Relaxed structures: Ta3WMo2

Films of Ta3WMo2 with (101) faces were cut to different thicknesses. Each has the bulk's composition, and bare surfaces. Indices refer to the conventional cell of the ordered crystal (P4/mmm). On the cubic axes of the simpler crystal in which Mo and W aren't told apart, (101) is of the type {310}. The in-plane lattice was held at the bulk's, and all atoms relaxed.

The (101) surface of Ta3WMo2 (P4/mmm), 6.1 Å film, relaxed in r2SCAN:
12
Lattice="10.1768 0 0 0 3.2203 0 0 0 18.0592" pbc="T T F"
Ta 6.011 0 6.649
Mo 1.018 1.61 6.693
Ta 9.23 0 7.514
W 4.08 1.61 7.474
Ta 2.03 0 8.503
Mo 7.132 1.61 8.457
Ta 5.103 0 9.556
Mo 0 1.61 9.602
Ta 8.079 0 10.545
W 3.052 1.61 10.585
Ta 1.121 0 11.41
Mo 6.114 1.61 11.366

The (101) surface of Ta3WMo2 (P4/mmm), 6.1 Å film, relaxed in PBEsol:
12
Lattice="10.1279 0 0 0 3.1983 0 0 0 18.0592" pbc="T T F"
Ta 5.991 0 6.656
Mo 1.013 1.599 6.72
Ta 9.185 0 7.519
W 4.065 1.599 7.477
Ta 2.025 0 8.521
Mo 7.101 1.599 8.465
Ta 5.073 0 9.538
Mo 10.125 1.599 9.594
Ta 8.04 0 10.54
W 3.033 1.599 10.583
Mo 6.085 1.599 11.339
Ta 1.107 0 11.403

The (101) surface of Ta3WMo2 (P4/mmm), 12.1 Å film, relaxed in r2SCAN:
24
Lattice="10.1768 0 0 0 3.2203 0 0 0 24.1284" pbc="T T F"
Ta 6.027 0 6.655
Mo 1.04 1.61 6.652
Ta 9.25 0 7.467
W 4.077 1.61 7.471
Mo 7.118 1.61 8.444
Ta 2.033 0 8.505
Ta 5.108 0 9.547
Mo 0.002 1.61 9.507
Ta 8.152 0 10.538
W 3.07 1.61 10.552
Ta 1.02 0 11.542
Mo 6.125 1.61 11.549
Ta 4.083 0 12.586
Mo 9.154 1.61 12.58
Ta 7.128 0 13.59
W 2.033 1.61 13.577
Ta 10.171 0 14.581
Mo 5.101 1.61 14.622
Ta 3.069 0 15.624
Mo 8.161 1.61 15.685
Ta 6.029 0 16.661
W 1.026 1.61 16.658
Ta 9.253 0 17.473
Mo 4.063 1.61 17.476

The (101) surface of Ta3WMo2 (P4/mmm), 12.1 Å film, relaxed in PBEsol:
24
Lattice="10.1279 0 0 0 3.1983 0 0 0 24.1284" pbc="T T F"
Ta 6 0 6.688
Mo 1.014 1.599 6.693
Ta 9.191 0 7.491
W 4.059 1.599 7.507
Ta 2.021 0 8.527
Mo 7.084 1.599 8.477
Mo 10.126 1.599 9.523
Ta 5.082 0 9.562
Ta 8.111 0 10.548
W 3.052 1.599 10.563
Ta 1.012 0 11.548
Mo 6.097 1.599 11.557
Ta 4.066 0 12.581
Mo 9.109 1.599 12.571
Ta 7.095 0 13.58
W 2.026 1.599 13.565
Ta 10.123 0 14.567
Mo 5.08 1.599 14.605
Ta 3.057 0 15.601
Mo 8.122 1.599 15.652
Ta 6.014 0 16.637
W 1.019 1.599 16.621
Ta 9.206 0 17.441
Mo 4.064 1.599 17.435
